Relaxed structures: TiRhCoIn

In TiRhCoIn, every In atom was replaced by Ga, Cd or Tl. Each began in the structure of TiRhCoIn, and the atoms and the lattice relaxed within its symmetry.

TiRhCoCd (I-4m2), held on the lattice of TiRhCoIn, relaxed in PBEsol:
{"group": "I-4m2", "cell": {"a": 4.345, "c": 6.143}, "sites": [["Cd", "2b", 0, 0, 0.5], ["Co", "2c", 0, 0.5, 0.25], ["Rh", "2d", 0, 0.5, 0.75], ["Ti", "2a", 0, 0, 0]]}
